Relaxed structures: Sn2Si3C2Ge3

In Sn2Si3C2Ge3, one Sn atom in 6 (3-fold site) was replaced by Ga or In. All runs used one cell of 30 atoms, in which the atoms and the lattice relaxed.

Sn2Si3C2Ge3 (Cm), relaxed in r2SCAN:
{"group": "Cm", "cell": {"a": 6.509, "b": 3.758, "c": 15.847, "beta": 97.87}, "sites": [["C", "2a", 0.0569, 0.5, 0.6706], ["C", "2a", 0.3437, 0, 0.0313], ["Ge", "2a", 0.1525, 0, 0.4575], ["Ge", "2a", 0.2508, 0.5, 0.252], ["Ge", "2a", 0.4492, 0.5, 0.8477], ["Si", "2a", 0.0971, 0.5, 0.7915], ["Si", "2a", 0.3008, 0.5, 0.4023], ["Si", "2a", 0.4996, 0.5, 0.9992], ["Sn", "2a", 0.2088, 0, 0.6266], ["Sn", "2a", 0.3905, 0, 0.1712]]}

Sn2Si3C2Ge3 (Cm), relaxed in LDA:
{"group": "Cm", "cell": {"a": 6.396, "b": 3.694, "c": 15.797, "beta": 97.75}, "sites": [["C", "2a", 0.0569, 0.5, 0.6708], ["C", "2a", 0.3431, 0, 0.0296], ["Ge", "2a", 0.1532, 0, 0.4594], ["Ge", "2a", 0.2512, 0.5, 0.2532], ["Ge", "2a", 0.4495, 0.5, 0.8485], ["Si", "2a", 0.097, 0.5, 0.791], ["Si", "2a", 0.301, 0.5, 0.4028], ["Si", "2a", 0.4996, 0.5, 0.9991], ["Sn", "2a", 0.209, 0, 0.6271], ["Sn", "2a", 0.3896, 0, 0.1686]]}

Ga substituting for Sn (3-fold site) in Sn2Si3C2Ge3 (Cm), 1 in 6, relaxed in r2SCAN:
30
Lattice="-5.5696 -3.2154 0.0001 0 -6.4308 0.0002 0 -2.144 15.7463" pbc="T T T"
C -5.564 -7.506 0.488
C -1.857 -7.497 0.483
C -3.718 -4.29 0.488
Sn -5.565 -7.505 2.686
Sn -1.857 -7.498 2.682
Sn -3.717 -4.289 2.686
Ge -3.705 -8.577 4.015
Ge -1.857 -5.352 4.014
Ge -0.008 -2.147 4.015
Si -3.668 -8.6 6.384
Si -1.857 -5.308 6.383
Si -0.045 -2.17 6.383
Ge -3.713 -6.431 7.21
Ge 0 -6.431 7.21
Ge -1.857 -3.216 7.406
Sn -3.713 -6.431 9.864
Sn 0 -6.431 9.864
Ga -1.857 -3.216 9.946
C -1.857 -7.578 10.518
C -3.648 -4.25 10.518
C -0.065 -4.25 10.518
Si -1.857 -7.518 12.393
Si -3.7 -4.28 12.393
Si -0.013 -4.28 12.393
Ge -3.722 -8.57 13.327
Ge -5.561 -5.354 13.327
Ge -1.857 -5.369 13.328
Si -3.716 -8.573 15.695
Si -5.567 -5.357 15.695
Si -1.857 -5.362 15.697

Ga substituting for Sn (3-fold site) in Sn2Si3C2Ge3 (Cm), 1 in 6, relaxed in LDA:
30
Lattice="-5.4819 -3.1645 0 0 -6.3291 -0.0001 0 -2.1093 15.6648" pbc="T T T"
C -5.476 -7.39 0.467
C -1.827 -7.38 0.462
C -3.661 -4.225 0.467
Sn -5.476 -7.383 2.649
Sn -1.827 -7.372 2.644
Sn -3.661 -4.218 2.649
Ge -3.644 -8.438 4.002
Ge -1.827 -5.259 4.002
Ge -0.01 -2.109 4.002
Si -3.598 -8.472 6.351
Si -1.827 -5.211 6.351
Si -0.056 -2.143 6.351
Ge -3.655 -6.33 7.18
Ge 0 -6.33 7.18
Ge -1.827 -3.165 7.413
Sn -3.655 -6.33 9.804
Sn 0 -6.33 9.804
Ga -1.827 -3.165 9.913
C -1.827 -7.46 10.456
C -3.588 -4.182 10.456
C -0.066 -4.182 10.456
Si -1.827 -7.4 12.317
Si -3.642 -4.212 12.317
Si -0.013 -4.212 12.317
Ge -3.664 -8.434 13.275
Ge -5.473 -5.269 13.275
Ge -1.827 -5.285 13.276
Si -3.657 -8.439 15.627
Si -5.479 -5.275 15.627
Si -1.827 -5.279 15.63

In substituting for Sn (3-fold site) in Sn2Si3C2Ge3 (Cm), 1 in 6, relaxed in r2SCAN:
30
Lattice="-5.6114 -3.2397 0 0 -6.4794 0.0001 0 -2.1599 15.7986" pbc="T T T"
C -1.87 -7.558 0.505
C -3.731 -4.321 0.494
C -0.01 -4.321 0.494
Sn -1.87 -7.562 2.7
Sn -3.734 -4.318 2.69
Sn -0.007 -4.318 2.69
Ge -3.75 -8.637 4
Ge -5.602 -5.397 4
Ge -1.87 -5.405 4.005
Si -3.728 -8.647 6.369
Si -1.87 -5.381 6.373
Si -0.013 -2.168 6.369
Ge -3.741 -6.48 7.24
Ge 0 -6.48 7.24
Ge -1.87 -3.237 7.274
Sn -3.741 -6.48 9.916
Sn 0 -6.48 9.916
In -1.87 -3.24 9.934
C -5.565 -7.587 10.595
C -1.87 -7.506 10.594
C -3.788 -4.347 10.595
Si -5.597 -7.568 12.463
Si -1.87 -7.542 12.462
Si -3.755 -4.328 12.463
Ge -3.731 -8.645 13.39
Ge -1.87 -5.389 13.389
Ge -0.01 -2.165 13.39
Si -3.726 -8.64 15.761
Si -0.014 -8.64 15.761
Si -1.87 -5.398 15.759

In substituting for Sn (3-fold site) in Sn2Si3C2Ge3 (Cm), 1 in 6, relaxed in LDA:
30
Lattice="-5.5309 -3.1929 0.0002 0 -6.3858 0.0004 0 -2.1296 15.6975" pbc="T T T"
C -1.844 -7.45 0.487
C -3.682 -4.258 0.473
C -0.006 -4.258 0.473
Sn -1.844 -7.46 2.664
Sn -3.68 -4.253 2.651
Sn -0.007 -4.253 2.651
Ge -3.701 -8.511 3.984
Ge -5.517 -5.318 3.984
Ge -1.844 -5.329 3.982
Si -3.67 -8.526 6.333
Si -1.844 -5.299 6.329
Si -0.017 -2.14 6.332
Ge -3.686 -6.386 7.207
Ge -0.001 -6.386 7.207
Ge -1.844 -3.193 7.259
Sn -3.687 -6.387 9.848
Sn 0 -6.387 9.848
In -1.844 -3.194 9.881
C -5.488 -7.476 10.52
C -1.844 -7.402 10.519
C -3.73 -4.283 10.519
Si -5.517 -7.459 12.375
Si -1.844 -7.435 12.374
Si -3.701 -4.266 12.375
Ge -3.677 -8.521 13.318
Ge -1.844 -5.311 13.316
Ge -0.01 -2.135 13.318
Si -3.676 -8.517 15.673
Si -0.011 -8.517 15.673
Si -1.844 -5.319 15.67
